Relaxed structures: Ti3Pt2NiSi3

In Ti3Pt2NiSi3, every Ti atom was replaced by Zr or Hf. Each began in the structure of Ti3Pt2NiSi3, and the atoms and the lattice relaxed within its symmetry.

Ti3Pt2NiSi3 (P3m1), relaxed in SCAN (VASP):
{"group": "P3m1", "cell": {"a": 4.054, "c": 9.944}, "sites": [["Ni", "1b", "1/3", "2/3", 0.9162], ["Pt", "1a", 0, 0, 0.2461], ["Pt", "1c", "2/3", "1/3", 0.5882], ["Si", "1a", 0, 0, 0.9925], ["Si", "1b", "1/3", "2/3", 0.6771], ["Si", "1c", "2/3", "1/3", 0.3326], ["Ti", "1a", 0, 0, 0.5002], ["Ti", "1b", "1/3", "2/3", 0.1544], ["Ti", "1c", "2/3", "1/3", 0.8427]]}

Zr3Pt2NiSi3 (P3m1), relaxed in PBEsol (VASP):
{"group": "P3m1", "cell": {"a": 4.225, "c": 10.352}, "sites": [["Ni", "1b", "1/3", "2/3", 0.9144], ["Pt", "1a", 0, 0, 0.2465], ["Pt", "1c", "2/3", "1/3", 0.589], ["Si", "1a", 0, 0, 0.9934], ["Si", "1b", "1/3", "2/3", 0.6767], ["Si", "1c", "2/3", "1/3", 0.3316], ["Zr", "1a", 0, 0, 0.5006], ["Zr", "1b", "1/3", "2/3", 0.1545], ["Zr", "1c", "2/3", "1/3", 0.8433]]}

Hf3Pt2NiSi3 (P3m1), relaxed in PBEsol (VASP):
{"group": "P3m1", "cell": {"a": 4.199, "c": 10.287}, "sites": [["Hf", "1a", 0, 0, 0.5006], ["Hf", "1b", "1/3", "2/3", 0.1547], ["Hf", "1c", "2/3", "1/3", 0.843], ["Ni", "1b", "1/3", "2/3", 0.9144], ["Pt", "1a", 0, 0, 0.2465], ["Pt", "1c", "2/3", "1/3", 0.5889], ["Si", "1a", 0, 0, 0.9927], ["Si", "1b", "1/3", "2/3", 0.6772], ["Si", "1c", "2/3", "1/3", 0.332]]}

Hf3Pt2NiSi3 (P3m1), relaxed in SCAN (VASP):
{"group": "P3m1", "cell": {"a": 4.188, "c": 10.255}, "sites": [["Hf", "1a", 0, 0, 0.5007], ["Hf", "1b", "1/3", "2/3", 0.1552], ["Hf", "1c", "2/3", "1/3", 0.8428], ["Ni", "1b", "1/3", "2/3", 0.9144], ["Pt", "1a", 0, 0, 0.2467], ["Pt", "1c", "2/3", "1/3", 0.5887], ["Si", "1a", 0, 0, 0.9936], ["Si", "1b", "1/3", "2/3", 0.6761], ["Si", "1c", "2/3", "1/3", 0.3318]]}

Zr3Pt2NiSi3 (P3m1), held on the lattice of Ti3Pt2NiSi3, relaxed in r2SCAN (VASP):
{"group": "P3m1", "cell": {"a": 4.079, "c": 10.0}, "sites": [["Ni", "1b", "1/3", "2/3", 0.9139], ["Pt", "1a", 0, 0, 0.246], ["Pt", "1c", "2/3", "1/3", 0.5901], ["Si", "1a", 0, 0, 0.9923], ["Si", "1b", "1/3", "2/3", 0.6778], ["Si", "1c", "2/3", "1/3", 0.3319], ["Zr", "1a", 0, 0, 0.5004], ["Zr", "1b", "1/3", "2/3", 0.1522], ["Zr", "1c", "2/3", "1/3", 0.8454]]}

Zr3Pt2NiSi3 (P3m1), held on the lattice of Ti3Pt2NiSi3, relaxed in PBEsol (VASP):
{"group": "P3m1", "cell": {"a": 4.058, "c": 9.95}, "sites": [["Ni", "1b", "1/3", "2/3", 0.9139], ["Pt", "1a", 0, 0, 0.246], ["Pt", "1c", "2/3", "1/3", 0.5902], ["Si", "1a", 0, 0, 0.9921], ["Si", "1b", "1/3", "2/3", 0.6778], ["Si", "1c", "2/3", "1/3", 0.3321], ["Zr", "1a", 0, 0, 0.5003], ["Zr", "1b", "1/3", "2/3", 0.1521], ["Zr", "1c", "2/3", "1/3", 0.8455]]}
